Relaxed structures from a DFT study of B on Mo's site in MoS2 (R3m)

They can include metastable forms and reference structures, such as a clean host or a free molecule. Learned potentials proposed many of the starting structures, and made any amorphous part.

A periodic cell (BMo15S32, charge -1), relaxed in r2SCAN+rVV10:
48
Lattice="6.3508 -3.6667 -6.1949 0 7.3333 -6.1949 6.3508 3.6667 6.1949" pbc="T T T"
B 6.54 3.562 -11.512
S 4.775 0.999 -7.825
S 6.313 3.694 -7.768
S 0.929 6.801 -7.043
Mo 3.188 1.843 -6.223
Mo 6.355 1.851 -6.233
Mo 4.735 4.604 -6.194
Mo 7.937 4.577 -6.241
S 6.408 -1.913 -4.772
S 11.229 6.408 -4.773
S 4.786 0.883 -4.699
S 7.937 0.944 -4.66
S 6.351 3.68 -4.669
S 9.514 3.661 -4.665
S 7.998 6.419 -4.715
S 3.177 3.644 -4.626
S 4.782 6.44 -4.637
S 1.645 6.384 -4.407
S 9.581 1.814 -1.674
S 7.889 -0.95 -1.625
S 3.184 1.808 -1.571
S 6.362 1.808 -1.597
S 0.075 1.95 -1.624
S 1.6 4.621 -1.602
S 4.772 4.578 -1.579
S 7.966 4.59 -1.6
S 3.163 7.307 -1.604
S 6.387 7.335 -1.577
S 4.717 9.974 -1.638
S 4.671 -0.893 -1.524
S 9.462 7.403 -1.527
Mo 9.543 -0.069 -0.16
Mo 7.99 2.729 -0.087
Mo 11.179 2.783 -0.146
Mo 6.357 -0.015 -0.029
Mo 4.786 2.739 -0.033
Mo 1.661 2.807 -0.044
Mo 3.172 5.506 -0.028
Mo 6.374 5.48 -0.031
Mo 4.764 8.159 -0.047
Mo 3.157 0.065 0.078
Mo 7.873 8.237 0.077
S 9.623 1.781 1.392
S 6.417 1.832 1.495
S 7.971 4.535 1.504
S 4.782 4.57 1.519
S 3.209 1.895 1.562
S 6.318 7.268 1.56

A periodic cell (BMo15S32, charge -1, atomic moments summing to 1.7 μB), relaxed in r2SCAN+rVV10:
48
Lattice="6.3508 -3.6667 -6.1949 0 7.3333 -6.1949 6.3508 3.6667 6.1949" pbc="T T T"
B 6.59 3.533 -11.548
S 6.317 3.695 -7.76
S 3.14 3.731 -7.727
S 4.698 6.419 -7.732
S 0.992 6.762 -7.081
Mo 3.188 1.842 -6.22
Mo 6.352 1.847 -6.232
Mo 4.747 4.601 -6.179
Mo 7.94 4.586 -6.235
Mo 6.354 7.316 -6.217
Mo 1.581 4.555 -6.112
Mo 3.2 7.347 -6.117
S 6.406 -1.947 -4.794
S 11.254 6.434 -4.79
S 4.782 0.876 -4.695
S 7.936 0.932 -4.676
S 6.364 3.673 -4.66
S 9.52 3.67 -4.673
S 7.992 6.428 -4.701
S 3.201 3.625 -4.607
S 4.806 6.429 -4.608
S 1.681 6.363 -4.408
S 9.548 1.83 -1.655
S 7.906 -0.933 -1.614
S 3.175 1.783 -1.567
S 6.349 1.811 -1.592
S 0.05 1.946 -1.644
S 1.592 4.625 -1.602
S 4.767 4.582 -1.588
S 7.957 4.593 -1.598
S 11.117 4.645 -1.621
S 3.151 7.314 -1.606
S 6.398 7.359 -1.569
S 4.705 9.999 -1.641
Mo 9.53 -0.017 -0.123
Mo 7.965 2.739 -0.073
Mo 1.624 2.801 -0.07
Mo 11.136 2.764 -0.125
Mo 4.742 8.2 -0.071
Mo 4.771 2.746 -0.038
Mo 3.173 5.509 -0.034
Mo 6.361 5.493 -0.037
S 9.576 1.811 1.438
S 6.387 1.835 1.5
S 3.188 1.878 1.538
S 4.774 4.578 1.516
S 7.952 4.554 1.505
S 6.316 7.299 1.541

A periodic cell (BMo15S32, charge +1), relaxed in r2SCAN+rVV10:
48
Lattice="6.3508 -3.6667 -6.1949 0 7.3333 -6.1949 6.3508 3.6667 6.1949" pbc="T T T"
S 4.761 0.943 -7.694
S 7.924 0.884 -7.705
S 3.179 3.662 -7.705
S 6.344 3.679 -7.725
S 4.714 6.416 -7.691
Mo 9.523 1.83 -6.169
Mo 6.359 1.85 -6.157
Mo 4.763 4.583 -6.15
Mo 7.974 4.612 -6.215
Mo 6.348 7.318 -6.177
Mo 4.736 -0.875 -6.139
Mo 7.897 -0.901 -6.081
Mo 3.161 1.835 -6.148
Mo 1.61 4.542 -6.124
Mo 3.165 7.291 -6.075
S 11.802 6.814 -5.409
S 9.567 3.721 -4.67
S 8.013 6.428 -4.661
S 6.314 -1.733 -4.581
S 4.761 0.962 -4.594
S 7.939 0.979 -4.575
S 3.202 3.641 -4.575
S 6.397 3.705 -4.628
S 1.653 6.328 -4.561
S 4.801 6.398 -4.582
S 7.903 -0.894 -1.591
S 3.174 7.289 -1.579
S 6.31 1.833 -1.501
S 12.646 1.765 -1.466
S 9.505 1.872 -1.541
S 4.754 4.547 -1.506
S 7.925 4.573 -1.508
S 6.366 7.287 -1.53
S 7.831 10.072 -1.461
S 3.11 1.795 -1.436
Mo 9.511 0.019 -0.075
Mo 4.78 8.23 -0.056
Mo 7.938 2.74 0.046
Mo 6.34 5.487 0.05
Mo 4.728 2.73 0.069
S 3.139 1.818 1.642
S 6.343 1.809 1.587
S 9.534 1.785 1.566
S 4.743 4.577 1.6
S 7.931 4.574 1.602
S 6.317 7.356 1.575
S 4.67 2.692 4.398
B 6.149 3.565 5.25

A periodic cell (BMo15S32, atomic moments summing to 0.9 μB), relaxed in r2SCAN+rVV10:
48
Lattice="6.3508 -3.6667 -6.1949 0 7.3333 -6.1949 6.3508 3.6667 6.1949" pbc="T T T"
B 6.545 3.557 -11.485
S 6.313 3.698 -7.766
S 3.125 3.73 -7.721
S 0.919 6.803 -7.019
Mo 6.353 1.851 -6.233
Mo 4.737 4.608 -6.186
Mo 7.94 4.581 -6.24
Mo 1.552 4.564 -6.122
Mo 3.175 7.372 -6.126
S 6.406 -1.912 -4.761
S 11.224 6.412 -4.757
S 4.784 0.878 -4.699
S 7.941 0.941 -4.675
S 6.356 3.68 -4.666
S 9.518 3.663 -4.671
S 7.998 6.424 -4.713
S 3.186 3.633 -4.619
S 4.793 6.439 -4.623
S 1.663 6.373 -4.4
S 9.568 1.821 -1.677
S 7.895 -0.944 -1.623
S 3.178 1.794 -1.571
S 6.359 1.808 -1.6
S 0.062 1.947 -1.629
S 1.6 4.624 -1.599
S 4.773 4.577 -1.59
S 7.963 4.59 -1.606
S 11.124 4.66 -1.63
S 3.161 7.309 -1.606
S 6.388 7.346 -1.57
S 4.716 9.987 -1.634
S 4.681 -0.902 -1.534
Mo 9.542 -0.052 -0.153
Mo 7.981 2.733 -0.089
Mo 1.639 2.8 -0.056
Mo 11.168 2.775 -0.143
Mo 4.751 8.185 -0.056
Mo 6.357 -0.013 -0.029
Mo 4.779 2.74 -0.043
Mo 3.183 5.504 -0.035
Mo 6.37 5.481 -0.039
Mo 9.537 5.503 -0.03
S 9.609 1.791 1.4
S 6.409 1.835 1.492
S 3.207 1.881 1.547
S 7.964 4.539 1.502
S 4.782 4.569 1.516
S 6.327 7.278 1.548

A periodic cell (BMo15S32, charge -3), relaxed in r2SCAN+rVV10:
48
Lattice="6.3508 -3.6667 -6.1949 0 7.3333 -6.1949 6.3508 3.6667 6.1949" pbc="T T T"
B 6.605 3.512 -11.642
S 6.31 3.685 -7.766
S 4.692 6.412 -7.736
S 1.047 6.717 -7.172
Mo 6.345 1.84 -6.237
Mo 9.497 1.84 -6.226
Mo 3.19 1.852 -6.224
Mo 4.742 4.588 -6.185
Mo 7.923 4.578 -6.236
Mo 6.342 7.303 -6.219
Mo 1.58 4.549 -6.119
Mo 3.185 7.345 -6.122
S 6.388 -1.984 -4.851
S 11.262 6.447 -4.855
S 4.774 0.878 -4.697
S 7.921 0.921 -4.668
S 6.353 3.664 -4.661
S 9.508 3.667 -4.675
S 7.973 6.42 -4.698
S 3.195 3.628 -4.609
S 4.79 6.419 -4.617
S 1.649 6.368 -4.439
S 0.033 1.947 -1.67
S 4.676 9.99 -1.668
S 7.896 -0.941 -1.619
S 3.171 1.78 -1.569
S 6.341 1.807 -1.587
S 9.538 1.82 -1.64
S 1.577 4.611 -1.61
S 4.754 4.581 -1.582
S 7.95 4.591 -1.594
S 11.11 4.638 -1.625
S 3.136 7.311 -1.606
S 6.392 7.353 -1.574
S 9.488 7.398 -1.55
Mo 9.501 -0.017 -0.118
Mo 7.954 2.736 -0.067
Mo 1.63 2.799 -0.072
Mo 11.114 2.77 -0.124
Mo 4.737 8.178 -0.08
Mo 4.764 2.742 -0.035
Mo 6.352 5.495 -0.035
S 9.558 1.809 1.449
S 6.373 1.827 1.501
S 3.175 1.878 1.533
S 4.76 4.579 1.513
S 7.949 4.56 1.499
S 6.295 7.303 1.533

A periodic cell (BMo15S32, charge -2, atomic moments summing to 0.8 μB), relaxed in r2SCAN+rVV10:
48
Lattice="6.3508 -3.6667 -6.1949 0 7.3333 -6.1949 6.3508 3.6667 6.1949" pbc="T T T"
B 6.59 3.535 -11.573
S 4.771 0.992 -7.81
S 6.317 3.694 -7.754
S 3.129 3.738 -7.72
S 4.686 6.43 -7.714
S 1.002 6.756 -7.105
Mo 6.356 1.85 -6.223
Mo 9.514 1.844 -6.214
Mo 3.194 1.852 -6.21
Mo 4.745 4.599 -6.177
Mo 7.936 4.582 -6.227
Mo 6.355 7.313 -6.208
Mo 1.556 4.562 -6.104
Mo 3.177 7.375 -6.105
S 6.406 -1.947 -4.804
S 11.255 6.43 -4.807
S 4.787 0.888 -4.685
S 7.935 0.934 -4.654
S 6.358 3.675 -4.653
S 9.517 3.667 -4.659
S 7.989 6.421 -4.692
S 3.193 3.64 -4.604
S 4.791 6.432 -4.614
S 1.654 6.38 -4.406
S 7.895 -0.943 -1.611
S 3.183 1.795 -1.56
S 6.357 1.81 -1.58
S 9.567 1.82 -1.644
S 0.054 1.959 -1.637
S 1.594 4.62 -1.595
S 4.769 4.582 -1.569
S 7.965 4.593 -1.584
S 3.156 7.313 -1.593
S 6.397 7.347 -1.563
S 4.693 9.985 -1.643
Mo 9.524 -0.043 -0.126
Mo 7.977 2.735 -0.064
Mo 11.154 2.784 -0.124
Mo 4.758 8.171 -0.051
Mo 4.78 2.744 -0.023
Mo 1.651 2.806 -0.049
Mo 6.369 5.489 -0.022
S 9.597 1.797 1.432
S 6.399 1.833 1.51
S 4.776 4.578 1.526
S 7.965 4.551 1.514
S 3.197 1.891 1.559
S 6.312 7.287 1.56

A periodic cell (BMo31S64, charge +1), relaxed in r2SCAN+rVV10:
96
Lattice="-12.7017 0 0 -6.3508 -11 0 -6.3508 -3.6667 12.3898" pbc="T T T"
Mo -14.312 -8.26 0.03
Mo -11.117 -8.25 -0.001
Mo -7.954 -8.199 0.012
Mo -12.707 -5.498 0.006
Mo -6.341 -5.479 0
Mo -11.08 -2.787 0.029
Mo -4.807 -8.227 0.087
Mo -9.534 -0.04 0.087
S -0.902 -0.52 0.759
S -9.507 -9.2 1.521
S -12.725 -3.628 1.533
S -6.298 -3.632 1.531
S -3.116 -3.59 1.496
S -4.669 -0.894 1.483
S -15.897 -9.177 1.612
S -12.699 -9.179 1.552
S -6.376 -9.068 1.585
S -14.301 -6.409 1.558
S -11.113 -6.416 1.553
S -7.938 -6.374 1.559
S -4.751 -6.357 1.568
S -9.489 -3.686 1.563
S -11.049 -0.984 1.594
S -7.885 -0.928 1.567
S -19.058 -10.998 4.617
S -15.877 -11.002 4.618
S -12.7 -11.001 4.617
S -9.521 -11.001 4.62
S -17.467 -8.244 4.616
S -14.29 -8.247 4.62
S -11.114 -8.25 4.618
S -7.94 -8.248 4.619
S -15.88 -5.492 4.614
S -12.705 -5.494 4.617
S -9.53 -5.5 4.619
S -6.354 -5.498 4.619
S -7.941 -2.752 4.621
S -14.291 -2.742 4.621
S -11.114 -2.746 4.619
S -4.761 -2.748 4.618
Mo -17.467 -10.081 6.165
Mo -14.29 -10.083 6.168
Mo -11.113 -10.085 6.17
Mo -7.938 -10.083 6.174
Mo -15.879 -7.327 6.165
Mo -12.703 -7.33 6.168
Mo -9.53 -7.335 6.169
Mo -6.353 -7.332 6.169
Mo -14.294 -4.578 6.167
Mo -11.121 -4.58 6.166
Mo -7.942 -4.584 6.17
Mo -4.765 -4.581 6.168
Mo -12.703 -1.831 6.173
Mo -9.529 -1.833 6.172
Mo -6.351 -1.835 6.17
Mo -3.177 -1.833 6.175
S -19.05 -10.997 7.724
S -15.878 -10.996 7.721
S -12.701 -11.001 7.722
S -9.524 -11.001 7.727
S -11.118 -8.253 7.723
S -7.938 -8.251 7.726
S -17.462 -8.248 7.72
S -14.292 -8.248 7.72
S -15.877 -5.497 7.722
S -12.709 -5.497 7.722
S -9.537 -5.503 7.71
S -6.348 -5.5 7.721
S -4.763 -2.751 7.725
S -14.29 -2.749 7.728
S -11.116 -2.749 7.726
S -7.938 -2.748 7.722
S -8.013 -4.628 10.537
S -19.087 -12.821 10.842
S -15.89 -12.784 10.807
S -20.649 -10.108 10.846
S -17.476 -10.082 10.84
S -14.28 -10.062 10.836
S -19.026 -7.36 10.824
S -9.514 -7.359 10.779
S -15.86 -7.328 10.838
S -12.692 -7.321 10.818
S -11.136 -4.559 10.774
S -22.293 -12.868 10.928
S -12.752 -12.921 10.891
S -11.122 -10.113 10.859
S -17.565 -4.585 10.89
S -14.329 -4.569 10.858
B -6.545 -3.78 11.416
Mo -11.073 -6.39 12.338
Mo -7.913 -6.414 12.295
Mo -9.516 -3.631 12.264
Mo -15.876 -9.161 12.386
Mo -9.521 -9.154 12.375
Mo -14.272 -6.411 12.388
Mo -12.693 -3.664 12.37

A periodic cell (BMo31S64, charge -1), relaxed in r2SCAN+rVV10:
96
Lattice="-12.7017 0 0 -6.3508 -11 0 -6.3508 -3.6667 12.3898" pbc="T T T"
Mo -12.691 -5.51 -0.001
Mo -9.53 -5.482 0.005
Mo -3.192 -5.487 0
Mo -7.979 -2.724 0.026
Mo -6.365 -0.002 0.004
Mo -15.918 -10.931 0.103
Mo -11.193 -2.749 0.105
B -18.874 -11.103 0.922
S -9.442 -9.213 1.439
S -6.301 -9.25 1.464
S -12.661 -9.164 1.538
S -11.096 -6.451 1.54
S -14.285 -6.42 1.543
S -7.926 -6.443 1.521
S -4.727 -0.91 1.514
S -1.482 -0.917 1.464
S -15.86 -9.106 1.584
S -4.775 -6.393 1.56
S -12.743 -3.715 1.585
S -9.539 -3.679 1.591
S -6.365 -3.653 1.554
S -3.198 -3.664 1.56
S -7.937 -0.892 1.586
S -11.073 -0.94 1.833
S -19.085 -10.979 4.666
S -15.899 -10.975 4.67
S -12.73 -10.979 4.663
S -9.555 -10.979 4.662
S -17.496 -8.229 4.659
S -14.319 -8.228 4.662
S -11.141 -8.231 4.663
S -7.969 -8.231 4.662
S -15.907 -5.48 4.657
S -12.733 -5.481 4.663
S -9.557 -5.482 4.664
S -6.385 -5.481 4.658
S -14.32 -2.729 4.66
S -11.144 -2.739 4.67
S -7.968 -2.73 4.664
S -4.794 -2.726 4.658
Mo -19.084 -12.814 6.216
Mo -15.906 -12.814 6.217
Mo -12.732 -12.812 6.218
Mo -9.558 -12.813 6.216
Mo -17.495 -10.061 6.215
Mo -14.316 -10.06 6.22
Mo -11.143 -10.064 6.219
Mo -7.971 -10.062 6.22
Mo -15.91 -7.311 6.213
Mo -12.733 -7.312 6.217
Mo -9.555 -7.313 6.22
Mo -6.382 -7.312 6.215
Mo -14.323 -4.562 6.215
Mo -11.145 -4.568 6.222
Mo -7.97 -4.564 6.218
Mo -4.796 -4.562 6.207
S -19.081 -10.98 7.771
S -15.906 -10.978 7.771
S -12.731 -10.981 7.775
S -9.556 -10.982 7.774
S -17.495 -8.229 7.769
S -14.323 -8.225 7.771
S -11.146 -8.229 7.771
S -7.966 -8.229 7.774
S -15.914 -5.477 7.768
S -12.737 -5.479 7.773
S -9.555 -5.479 7.776
S -6.377 -5.478 7.771
S -14.32 -2.73 7.77
S -11.144 -2.732 7.772
S -7.967 -2.73 7.773
S -4.794 -2.734 7.77
S -22.235 -12.853 10.846
S -19.051 -12.846 10.829
S -15.846 -12.847 10.763
S -12.662 -12.729 10.799
S -20.642 -10.082 10.844
S -17.45 -10.076 10.828
S -14.297 -10.009 10.805
S -11.104 -10.042 10.818
S -9.55 -7.358 10.817
S -19.035 -7.319 10.846
S -12.748 -7.303 10.843
S -8.001 -4.664 10.796
S -11.174 -4.606 10.809
S -15.958 -7.252 10.891
S -14.399 -4.55 10.892
S -18.138 -4.194 11.584
Mo -14.237 -11.884 12.283
Mo -9.521 -3.726 12.279
Mo -23.757 -11.857 12.37
Mo -20.63 -11.921 12.387
Mo -17.434 -11.931 12.35
Mo -12.708 -9.143 12.378
Mo -20.656 -6.497 12.372
Mo -11.132 -6.42 12.376

A periodic cell (BMo31S64, atomic moments summing to 0.9 μB), relaxed in r2SCAN+rVV10:
96
Lattice="-12.7017 0 0 -6.3508 -11 0 -6.3508 -3.6667 12.3898" pbc="T T T"
Mo -9.527 -5.49 0.007
Mo -7.972 -2.73 0.036
Mo -6.358 -0.001 0.007
Mo -15.887 -10.966 0.104
Mo -11.147 -2.758 0.105
B -18.853 -11.117 0.94
S -6.298 -9.259 1.472
S -12.669 -9.161 1.54
S -9.457 -9.205 1.452
S -7.924 -6.452 1.525
S -14.282 -6.42 1.545
S -11.102 -6.446 1.54
S -4.722 -0.909 1.524
S -1.478 -0.915 1.473
S -15.867 -9.117 1.572
S -4.772 -6.399 1.552
S -12.739 -3.7 1.573
S -9.525 -3.693 1.605
S -6.358 -3.66 1.56
S -3.194 -3.665 1.552
S -7.914 -0.902 1.604
S -11.044 -0.956 1.84
S -19.083 -10.978 4.674
S -15.897 -10.974 4.677
S -12.728 -10.977 4.67
S -9.554 -10.977 4.67
S -17.495 -8.23 4.666
S -14.316 -8.231 4.668
S -11.139 -8.232 4.67
S -7.969 -8.232 4.67
S -15.905 -5.48 4.663
S -12.729 -5.481 4.668
S -9.556 -5.484 4.67
S -6.384 -5.481 4.665
S -14.318 -2.728 4.666
S -11.143 -2.74 4.677
S -7.967 -2.73 4.67
S -4.793 -2.725 4.665
Mo -19.081 -12.815 6.223
Mo -15.904 -12.813 6.223
Mo -12.73 -12.811 6.224
Mo -9.555 -12.813 6.222
Mo -17.491 -10.062 6.223
Mo -14.314 -10.061 6.228
Mo -11.142 -10.064 6.226
Mo -7.967 -10.063 6.228
Mo -15.906 -7.312 6.22
Mo -12.731 -7.313 6.222
Mo -9.554 -7.314 6.226
Mo -6.379 -7.313 6.222
Mo -14.319 -4.563 6.22
Mo -11.143 -4.567 6.228
Mo -7.969 -4.564 6.224
Mo -4.793 -4.562 6.213
S -19.079 -10.981 7.778
S -15.903 -10.979 7.779
S -12.729 -10.981 7.781
S -9.555 -10.982 7.78
S -17.492 -8.228 7.775
S -14.32 -8.224 7.777
S -11.145 -8.229 7.777
S -7.965 -8.228 7.78
S -15.912 -5.476 7.774
S -12.736 -5.48 7.777
S -9.553 -5.48 7.781
S -6.375 -5.477 7.775
S -14.319 -2.731 7.775
S -11.142 -2.731 7.778
S -7.966 -2.73 7.777
S -4.792 -2.734 7.775
S -19.053 -12.846 10.827
S -15.856 -12.843 10.765
S -12.669 -12.73 10.79
S -20.64 -10.083 10.835
S -17.453 -10.074 10.828
S -14.298 -10.021 10.807
S -11.108 -10.039 10.814
S -9.56 -7.358 10.814
S -12.746 -7.306 10.847
S -8.009 -4.662 10.79
S -11.169 -4.605 10.807
S -22.239 -12.865 10.852
S -19.029 -7.308 10.852
S -15.938 -7.263 10.889
S -14.379 -4.565 10.889
S -18.13 -4.2 11.599
Mo -14.249 -11.896 12.288
Mo -9.521 -3.71 12.288
Mo -20.631 -11.919 12.384
Mo -17.438 -11.93 12.352
Mo -11.083 -11.862 12.358
Mo -19.045 -9.172 12.384
Mo -9.533 -9.161 12.387
Mo -12.707 -9.15 12.381
Mo -7.968 -6.47 12.358
Mo -11.129 -6.417 12.38

A periodic cell (BMo31S64, charge -3), relaxed in r2SCAN+rVV10:
96
Lattice="-12.7017 0 0 -6.3508 -11 0 -6.3508 -3.6667 12.3898" pbc="T T T"
Mo -14.286 -8.251 0.001
Mo -12.699 -5.506 0
Mo -9.517 -5.482 0.008
Mo -3.195 -5.49 0.002
Mo -7.96 -2.739 0.04
Mo -6.363 -0.018 0.009
Mo -15.864 -10.98 0.115
Mo -11.125 -2.774 0.114
B -18.798 -11.15 0.799
S -6.308 -9.316 1.381
S -1.437 -0.882 1.38
S -12.683 -9.168 1.542
S -9.487 -9.19 1.488
S -7.926 -6.452 1.529
S -14.291 -6.417 1.549
S -11.103 -6.433 1.541
S -4.726 -0.91 1.53
S -15.879 -9.112 1.568
S -4.778 -6.411 1.552
S -12.751 -3.695 1.567
S -9.511 -3.697 1.614
S -6.35 -3.667 1.561
S -3.189 -3.658 1.552
S -7.906 -0.917 1.615
S -11.053 -0.954 1.804
S -19.079 -10.985 4.645
S -12.723 -10.988 4.644
S -9.545 -10.988 4.644
S -17.492 -8.237 4.642
S -14.314 -8.236 4.643
S -11.134 -8.238 4.641
S -7.958 -8.24 4.644
S -15.904 -5.485 4.64
S -12.726 -5.486 4.643
S -9.548 -5.489 4.645
S -6.378 -5.487 4.643
S -14.314 -2.733 4.643
S -4.788 -2.734 4.643
S -15.893 -10.983 4.654
S -11.137 -2.745 4.654
S -7.96 -2.738 4.651
Mo -19.077 -12.819 6.2
Mo -15.897 -12.822 6.203
Mo -12.722 -12.819 6.206
Mo -9.551 -12.821 6.202
Mo -17.49 -10.069 6.2
Mo -14.305 -10.067 6.204
Mo -11.137 -10.071 6.198
Mo -7.962 -10.07 6.204
Mo -15.903 -7.317 6.198
Mo -12.726 -7.32 6.197
Mo -9.548 -7.32 6.198
Mo -6.374 -7.318 6.202
Mo -14.316 -4.569 6.198
Mo -11.136 -4.578 6.204
Mo -7.962 -4.574 6.207
Mo -4.791 -4.568 6.196
S -19.074 -10.987 7.76
S -15.897 -10.985 7.757
S -12.722 -10.985 7.762
S -9.551 -10.988 7.759
S -17.487 -8.236 7.756
S -14.314 -8.231 7.756
S -11.14 -8.236 7.753
S -7.961 -8.235 7.759
S -15.907 -5.483 7.758
S -12.731 -5.488 7.756
S -9.55 -5.491 7.762
S -6.372 -5.485 7.764
S -14.313 -2.738 7.756
S -11.137 -2.74 7.757
S -7.96 -2.738 7.764
S -4.787 -2.74 7.764
S -12.676 -12.717 10.748
S -8.028 -4.666 10.748
S -19.058 -12.849 10.837
S -15.869 -12.839 10.787
S -20.646 -10.082 10.839
S -17.455 -10.073 10.835
S -14.299 -10.032 10.805
S -11.115 -10.042 10.812
S -9.564 -7.356 10.812
S -12.741 -7.311 10.85
S -11.163 -4.6 10.805
S -22.23 -12.878 10.857
S -19.015 -7.312 10.855
S -15.922 -7.265 10.878
S -14.371 -4.579 10.879
S -17.997 -4.278 11.469
Mo -14.29 -11.896 12.302
Mo -11.071 -11.862 12.344
Mo -7.965 -6.483 12.343
Mo -9.545 -3.677 12.302
Mo -17.45 -11.926 12.366
Mo -12.707 -9.156 12.38
Mo -11.126 -6.417 12.38

A periodic cell (BMo31S64, charge -2, atomic moments summing to 0.8 μB), relaxed in r2SCAN+rVV10:
96
Lattice="-12.7017 0 0 -6.3508 -11 0 -6.3508 -3.6667 12.3898" pbc="T T T"
Mo -14.272 -8.254 0.002
Mo -12.69 -5.512 0.001
Mo -9.518 -5.485 0.009
Mo -3.187 -5.492 0.004
Mo -7.964 -2.733 0.038
Mo -6.358 -0.014 0.01
Mo -15.884 -10.955 0.115
Mo -11.156 -2.765 0.115
B -18.823 -11.133 0.85
S -6.295 -9.287 1.419
S -1.452 -0.904 1.418
S -12.663 -9.167 1.541
S -9.456 -9.206 1.46
S -14.283 -6.42 1.55
S -11.094 -6.447 1.541
S -7.92 -6.448 1.529
S -4.723 -0.914 1.53
S -15.86 -9.107 1.58
S -4.772 -6.403 1.558
S -12.744 -3.711 1.58
S -9.521 -3.69 1.606
S -6.354 -3.663 1.561
S -3.19 -3.664 1.558
S -7.915 -0.907 1.607
S -11.06 -0.948 1.821
S -15.902 -5.484 4.648
S -19.079 -10.982 4.656
S -15.893 -10.98 4.662
S -12.722 -10.984 4.654
S -9.546 -10.985 4.652
S -17.49 -8.234 4.651
S -14.313 -8.234 4.652
S -11.134 -8.236 4.651
S -7.959 -8.237 4.652
S -12.726 -5.485 4.652
S -9.549 -5.487 4.654
S -6.377 -5.485 4.65
S -14.314 -2.733 4.651
S -11.137 -2.743 4.662
S -7.96 -2.736 4.657
S -4.787 -2.732 4.65
Mo -19.077 -12.818 6.208
Mo -15.898 -12.819 6.21
Mo -12.722 -12.817 6.212
Mo -9.551 -12.818 6.209
Mo -17.488 -10.066 6.208
Mo -14.306 -10.065 6.211
Mo -11.135 -10.069 6.208
Mo -7.963 -10.067 6.212
Mo -15.902 -7.314 6.206
Mo -12.725 -7.318 6.205
Mo -9.547 -7.319 6.208
Mo -6.374 -7.316 6.209
Mo -14.316 -4.568 6.206
Mo -11.137 -4.575 6.211
Mo -7.961 -4.571 6.212
Mo -4.789 -4.566 6.202
S -19.074 -10.985 7.765
S -15.898 -10.983 7.763
S -12.722 -10.983 7.767
S -9.55 -10.987 7.767
S -17.487 -8.233 7.763
S -14.315 -8.229 7.763
S -11.139 -8.233 7.761
S -7.959 -8.232 7.767
S -15.907 -5.48 7.765
S -12.731 -5.486 7.763
S -9.55 -5.487 7.767
S -6.371 -5.482 7.768
S -14.313 -2.736 7.763
S -11.137 -2.737 7.763
S -7.959 -2.736 7.768
S -4.786 -2.738 7.768
S -19.049 -12.852 10.834
S -15.849 -12.848 10.775
S -12.666 -12.716 10.772
S -20.64 -10.084 10.842
S -17.447 -10.076 10.833
S -14.293 -10.017 10.805
S -11.106 -10.043 10.817
S -9.555 -7.359 10.817
S -12.741 -7.309 10.85
S -8.021 -4.672 10.771
S -11.171 -4.61 10.805
S -22.224 -12.868 10.854
S -19.02 -7.319 10.853
S -15.935 -7.259 10.889
S -14.381 -4.567 10.889
S -18.052 -4.244 11.515
Mo -14.254 -11.885 12.291
Mo -9.533 -3.71 12.291
Mo -23.755 -11.862 12.36
Mo -17.435 -11.933 12.357
Mo -12.702 -9.152 12.382
Mo -20.656 -6.496 12.36
Mo -11.125 -6.42 12.382

A periodic cell (BMo15S32, atomic moments summing to 0.8 μB), relaxed in r2SCAN+rVV10:
48
Lattice="6.3508 -3.6667 -6.1949 0 7.3333 -6.1949 6.3508 3.6667 6.1949" pbc="T T T"
S 6.405 -1.688 -7.773
S 4.79 1.013 -7.777
S 3.151 3.723 -7.717
S 6.343 3.706 -7.738
S 4.693 6.431 -7.696
S 1.13 6.685 -7.245
Mo 4.857 -0.852 -6.27
Mo 3.198 1.841 -6.197
Mo 6.378 1.876 -6.192
Mo 4.759 4.598 -6.161
Mo 7.97 4.589 -6.211
Mo 6.366 7.322 -6.181
Mo 7.958 -0.847 -6.148
Mo 1.582 4.518 -6.085
Mo 3.196 7.339 -6.071
B 0.266 6.456 -5.614
S 11.301 6.448 -4.792
S 6.392 -1.719 -4.664
S 4.792 0.931 -4.657
S 8.033 6.425 -4.682
S 7.973 0.994 -4.62
S 3.213 3.616 -4.589
S 6.386 3.698 -4.633
S 9.563 3.687 -4.64
S 4.816 6.414 -4.58
S 1.666 6.32 -4.411
S 4.698 9.981 -1.652
S 7.897 -0.935 -1.593
S 6.359 1.81 -1.551
S 9.604 1.827 -1.629
S 7.977 4.567 -1.569
S 3.202 7.308 -1.567
S 3.161 1.8 -1.48
S 1.623 4.617 -1.534
S 4.789 4.55 -1.539
S 6.414 7.299 -1.544
Mo 9.565 -0.066 -0.148
Mo 4.788 2.727 0.026
Mo 8.001 2.718 -0.044
Mo 6.393 5.45 0.008
Mo 3.214 5.513 0.011
Mo 4.809 8.176 -0.029
S 9.64 1.78 1.436
S 7.993 4.52 1.545
S 6.427 1.824 1.55
S 3.191 1.861 1.613
S 4.798 4.558 1.569
S 6.34 7.228 1.6

A periodic cell (BMo15S32, atomic moments summing to 0.8 μB), relaxed in r2SCAN+rVV10:
48
Lattice="6.3508 -3.6667 -6.1949 0 7.3333 -6.1949 6.3508 3.6667 6.1949" pbc="T T T"
S 4.788 6.404 -7.754
S 4.775 0.89 -7.668
S 7.936 0.961 -7.694
S 9.512 3.644 -7.692
S 6.355 3.663 -7.698
S 7.996 6.396 -7.655
S 6.389 -1.815 -7.609
Mo 7.943 -0.865 -6.151
Mo 4.729 4.579 -6.181
Mo 6.34 7.299 -6.156
Mo 3.173 1.819 -6.141
Mo 6.344 1.847 -6.128
Mo 9.528 1.822 -6.132
Mo 11.107 4.474 -6.108
Mo 7.936 4.561 -6.121
Mo 4.831 -0.886 -6.047
Mo 9.538 7.238 -6.017
S 1.028 6.715 -5.168
S 7.942 0.943 -4.571
S 9.508 3.614 -4.552
S 3.111 3.713 -4.636
S 6.307 3.686 -4.592
S 4.669 6.407 -4.639
S 7.876 6.375 -4.553
S 6.381 -1.703 -4.526
S 4.754 0.988 -4.546
S 11.025 6.287 -4.511
S 9.526 7.265 -1.551
S 6.395 1.809 -1.487
S 3.167 1.85 -1.537
S 4.762 4.543 -1.497
S 7.96 4.508 -1.483
S 6.304 7.216 -1.536
S 9.622 1.758 -1.384
S 4.896 10.052 -1.383
B 6.588 10.322 -0.652
Mo 3.17 -0.01 -0.062
Mo 7.891 8.184 -0.064
Mo 4.763 2.713 0.046
Mo 7.977 2.698 0.096
Mo 6.36 5.435 0.057
S 3.148 1.778 1.56
S 6.342 1.785 1.606
S 4.764 4.536 1.613
S 7.953 4.549 1.622
S 6.385 7.295 1.596
S 9.58 1.789 1.67
S 8.008 2.646 4.43
